Relaxed structures: Zr4CN3

In Zr4CN3, every Zr atom was replaced by Ti or Hf. Each began in the structure of Zr4CN3, and the atoms and the lattice relaxed within its symmetry.

Zr4CN3 (I4/mmm), relaxed in PBEsol (our DFT code):
{"group": "I4/mmm", "cell": {"a": 4.58, "c": 9.177}, "sites": [["C", "2b", 0, 0, 0.5], ["N", "2a", 0, 0, 0], ["N", "4d", 0, 0.5, 0.25], ["Zr", "4c", 0, 0.5, 0], ["Zr", "4e", 0, 0, 0.2533]]}

Zr4CN3 (I4/mmm), relaxed in AM05 (VASP):
{"group": "I4/mmm", "cell": {"a": 4.578, "c": 9.172}, "sites": [["C", "2b", 0, 0, 0.5], ["N", "2a", 0, 0, 0], ["N", "4d", 0, 0.5, 0.25], ["Zr", "4c", 0, 0.5, 0], ["Zr", "4e", 0, 0, 0.2534]]}

Zr4CN3 (I4/mmm), relaxed in OFR2 (VASP):
{"group": "I4/mmm", "cell": {"a": 4.599, "c": 9.216}, "sites": [["C", "2b", 0, 0, 0.5], ["N", "2a", 0, 0, 0], ["N", "4d", 0, 0.5, 0.25], ["Zr", "4c", 0, 0.5, 0], ["Zr", "4e", 0, 0, 0.2539]]}

Zr4CN3 (I4/mmm), relaxed in r2SCAN+rVV10+SOC (our DFT code):
{"group": "I4/mmm", "cell": {"a": 4.607, "c": 9.233}, "sites": [["C", "2b", 0, 0, 0.5], ["N", "2a", 0, 0, 0], ["N", "4d", 0, 0.5, 0.25], ["Zr", "4c", 0, 0.5, 0], ["Zr", "4e", 0, 0, 0.2547]]}

Zr4CN3 (I4/mmm), relaxed in HSE06 (our DFT code):
{"group": "I4/mmm", "cell": {"a": 4.592, "c": 9.205}, "sites": [["C", "2b", 0, 0, 0.5], ["N", "2a", 0, 0, 0], ["N", "4d", 0, 0.5, 0.25], ["Zr", "4c", 0, 0.5, 0], ["Zr", "4e", 0, 0, 0.2552]]}

Ti4CN3 (I4/mmm), relaxed in PBEsol (our DFT code):
{"group": "I4/mmm", "cell": {"a": 4.22, "c": 8.474}, "sites": [["C", "2b", 0, 0, 0.5], ["N", "2a", 0, 0, 0], ["N", "4d", 0, 0.5, 0.25], ["Ti", "4c", 0, 0.5, 0], ["Ti", "4e", 0, 0, 0.2548]]}

Ti4CN3 (I4/mmm), relaxed in r2SCAN+rVV10+SOC (our DFT code):
{"group": "I4/mmm", "cell": {"a": 4.241, "c": 8.525}, "sites": [["C", "2b", 0, 0, 0.5], ["N", "2a", 0, 0, 0], ["N", "4d", 0, 0.5, 0.25], ["Ti", "4c", 0, 0.5, 0], ["Ti", "4e", 0, 0, 0.2566]]}

Ti4CN3 (I4/mmm), relaxed in HSE06 (our DFT code):
{"group": "I4/mmm", "cell": {"a": 4.222, "c": 8.505}, "sites": [["C", "2b", 0, 0, 0.5], ["N", "2a", 0, 0, 0], ["N", "4d", 0, 0.5, 0.25], ["Ti", "4c", 0, 0.5, 0], ["Ti", "4e", 0, 0, 0.2589]]}

Hf4CN3 (I4/mmm), relaxed in r2SCAN (our DFT code) (doubtful: two programs disagree under PBEsol):
{"group": "I4/mmm", "cell": {"a": 4.551, "c": 9.131}, "sites": [["C", "2b", 0, 0, 0.5], ["Hf", "4c", 0, 0.5, 0], ["Hf", "4e", 0, 0, 0.2559], ["N", "2a", 0, 0, 0], ["N", "4d", 0, 0.5, 0.25]]}

Hf4CN3 (I4/mmm), relaxed in AM05 (VASP):
{"group": "I4/mmm", "cell": {"a": 4.512, "c": 9.043}, "sites": [["C", "2b", 0, 0, 0.5], ["Hf", "4c", 0, 0.5, 0], ["Hf", "4e", 0, 0, 0.254], ["N", "2a", 0, 0, 0], ["N", "4d", 0, 0.5, 0.25]]}

Hf4CN3 (I4/mmm), relaxed in OFR2 (VASP):
{"group": "I4/mmm", "cell": {"a": 4.528, "c": 9.076}, "sites": [["C", "2b", 0, 0, 0.5], ["Hf", "4c", 0, 0.5, 0], ["Hf", "4e", 0, 0, 0.2545], ["N", "2a", 0, 0, 0], ["N", "4d", 0, 0.5, 0.25]]}

Hf4CN3 (I4/mmm), relaxed in r2SCAN+rVV10+SOC (our DFT code):
{"group": "I4/mmm", "cell": {"a": 4.539, "c": 9.103}, "sites": [["C", "2b", 0, 0, 0.5], ["Hf", "4c", 0, 0.5, 0], ["Hf", "4e", 0, 0, 0.2556], ["N", "2a", 0, 0, 0], ["N", "4d", 0, 0.5, 0.25]]}

Hf4CN3 (I4/mmm), relaxed in HSE06 (our DFT code):
{"group": "I4/mmm", "cell": {"a": 4.548, "c": 9.124}, "sites": [["C", "2b", 0, 0, 0.5], ["Hf", "4c", 0, 0.5, 0], ["Hf", "4e", 0, 0, 0.2559], ["N", "2a", 0, 0, 0], ["N", "4d", 0, 0.5, 0.25]]}

Ti4CN3 (I4/mmm), held on the lattice of Zr4CN3, relaxed in r2SCAN (our DFT code):
{"group": "I4/mmm", "cell": {"a": 4.615, "c": 9.252}, "sites": [["C", "2b", 0, 0, 0.5], ["N", "2a", 0, 0, 0], ["N", "4d", 0, 0.5, 0.25], ["Ti", "4c", 0, 0.5, 0], ["Ti", "4e", 0, 0, 0.2655]]}

Ti4CN3 (I4/mmm), held on the lattice of Zr4CN3, relaxed in PBEsol (our DFT code):
{"group": "I4/mmm", "cell": {"a": 4.58, "c": 9.177}, "sites": [["C", "2b", 0, 0, 0.5], ["N", "2a", 0, 0, 0], ["N", "4d", 0, 0.5, 0.25], ["Ti", "4c", 0, 0.5, 0], ["Ti", "4e", 0, 0, 0.2629]]}

Ti4CN3 (I4/mmm), held on the lattice of Zr4CN3, relaxed in r2SCAN+rVV10+SOC (our DFT code):
{"group": "I4/mmm", "cell": {"a": 4.607, "c": 9.233}, "sites": [["C", "2b", 0, 0, 0.5], ["N", "2a", 0, 0, 0], ["N", "4d", 0, 0.5, 0.25], ["Ti", "4c", 0, 0.5, 0], ["Ti", "4e", 0, 0, 0.265]]}

Ti4CN3 (I4/mmm), held on the lattice of Zr4CN3, relaxed in HSE06 (our DFT code):
{"group": "I4/mmm", "cell": {"a": 4.592, "c": 9.205}, "sites": [["C", "2b", 0, 0, 0.5], ["N", "2a", 0, 0, 0], ["N", "4d", 0, 0.5, 0.25], ["Ti", "4c", 0, 0.5, 0], ["Ti", "4e", 0, 0, 0.2684]]}
